Relaxed structures: CsLiCl2

In CsLiCl2, every Li atom was replaced by Na or Ag. Each began in the structure of CsLiCl2, and the atoms and the lattice relaxed within its symmetry.

CsLiCl2 (P4/nmm), relaxed in HSE06 (VASP):
{"group": "P4/nmm", "origin": 2, "cell": {"a": 4.919, "c": 9.558}, "sites": [["Cl", "2a", 0.25, 0.75, 0], ["Cl", "2c", 0.25, 0.25, 0.3264], ["Cs", "2c", 0.25, 0.25, 0.6958], ["Li", "2c", 0.25, 0.25, 0.0807]]}

CsLiCl2 (P4/nmm), relaxed in optPBE-vdW (VASP):
{"group": "P4/nmm", "origin": 2, "cell": {"a": 4.924, "c": 9.51}, "sites": [["Cl", "2a", 0.25, 0.75, 0], ["Cl", "2c", 0.25, 0.25, 0.3297], ["Cs", "2c", 0.25, 0.25, 0.6958], ["Li", "2c", 0.25, 0.25, 0.0816]]}

CsLiCl2 (P4/nmm), relaxed in LDA (SIESTA):
{"group": "P4/nmm", "origin": 2, "cell": {"a": 4.753, "c": 9.132}, "sites": [["Cl", "2a", 0.25, 0.75, 0], ["Cl", "2c", 0.25, 0.25, 0.3349], ["Cs", "2c", 0.25, 0.25, 0.7005], ["Li", "2c", 0.25, 0.25, 0.0826]]}

CsNaCl2 (P4/nmm), unstable to distortion according to a learned potential, relaxed in PBEsol (VASP):
{"group": "P4/nmm", "origin": 2, "cell": {"a": 5.096, "c": 9.937}, "sites": [["Cl", "2a", 0.25, 0.75, 0], ["Cl", "2c", 0.25, 0.25, 0.3513], ["Cs", "2c", 0.25, 0.25, 0.6886], ["Na", "2c", 0.25, 0.25, 0.0873]]}

CsNaCl2 (P4/nmm), unstable to distortion according to a learned potential, relaxed in r2SCAN (VASP):
{"group": "P4/nmm", "origin": 2, "cell": {"a": 5.135, "c": 9.965}, "sites": [["Cl", "2a", 0.25, 0.75, 0], ["Cl", "2c", 0.25, 0.25, 0.3479], ["Cs", "2c", 0.25, 0.25, 0.6911], ["Na", "2c", 0.25, 0.25, 0.0847]]}

CsNaCl2 (P4/nmm), unstable to distortion according to a learned potential, relaxed in optPBE-vdW (VASP):
{"group": "P4/nmm", "origin": 2, "cell": {"a": 5.158, "c": 10.029}, "sites": [["Cl", "2a", 0.25, 0.75, 0], ["Cl", "2c", 0.25, 0.25, 0.3499], ["Cs", "2c", 0.25, 0.25, 0.6909], ["Na", "2c", 0.25, 0.25, 0.0865]]}

CsNaCl2 (P4/nmm), unstable to distortion according to a learned potential, relaxed in LDA (SIESTA):
{"group": "P4/nmm", "origin": 2, "cell": {"a": 4.968, "c": 9.655}, "sites": [["Cl", "2a", 0.25, 0.75, 0], ["Cl", "2c", 0.25, 0.25, 0.3544], ["Cs", "2c", 0.25, 0.25, 0.6937], ["Na", "2c", 0.25, 0.25, 0.0893]]}

CsAgCl2 (P4/nmm), relaxed in HSE06 (VASP):
{"group": "P4/nmm", "origin": 2, "cell": {"a": 5.109, "c": 9.994}, "sites": [["Ag", "2c", 0.25, 0.25, 0.0973], ["Cl", "2a", 0.25, 0.75, 0], ["Cl", "2c", 0.25, 0.25, 0.3513], ["Cs", "2c", 0.25, 0.25, 0.6993]]}

CsAgCl2 (P4/nmm), relaxed in optPBE-vdW (VASP):
{"group": "P4/nmm", "origin": 2, "cell": {"a": 5.096, "c": 9.964}, "sites": [["Ag", "2c", 0.25, 0.25, 0.1032], ["Cl", "2a", 0.25, 0.75, 0], ["Cl", "2c", 0.25, 0.25, 0.3585], ["Cs", "2c", 0.25, 0.25, 0.7048]]}

CsAgCl2 (P4/nmm), relaxed in LDA (SIESTA):
{"group": "P4/nmm", "origin": 2, "cell": {"a": 4.861, "c": 9.564}, "sites": [["Ag", "2c", 0.25, 0.25, 0.1065], ["Cl", "2a", 0.25, 0.75, 0], ["Cl", "2c", 0.25, 0.25, 0.363], ["Cs", "2c", 0.25, 0.25, 0.7086]]}
